Relaxed structures: GaB2N3

In GaB2N3, every Ga atom was replaced by Sc or In. Each began in the structure of GaB2N3, and the atoms and the lattice relaxed within its symmetry.

InB2N3 (Fmm2), held on the lattice of GaB2N3, relaxed in r2SCAN+rVV10 (doubtful):
{"group": "Fmm2", "cell": {"a": 6.403, "b": 8.164, "c": 4.697}, "sites": [["B", "8c", 0, 0.1679, 0.8337], ["In", "4a", 0, 0, 0.332], ["N", "4a", 0, 0, 0.7511], ["N", "8c", 0, 0.2084, 0.1248]]}

InB2N3 (Fmm2), held on the lattice of GaB2N3, relaxed in rVV10:
{"group": "Fmm2", "cell": {"a": 6.576, "b": 8.235, "c": 4.741}, "sites": [["B", "8c", 0, 0.1678, 0.8337], ["In", "4a", 0, 0, 0.3321], ["N", "4a", 0, 0, 0.7518], ["N", "8c", 0, 0.2089, 0.1244]]}
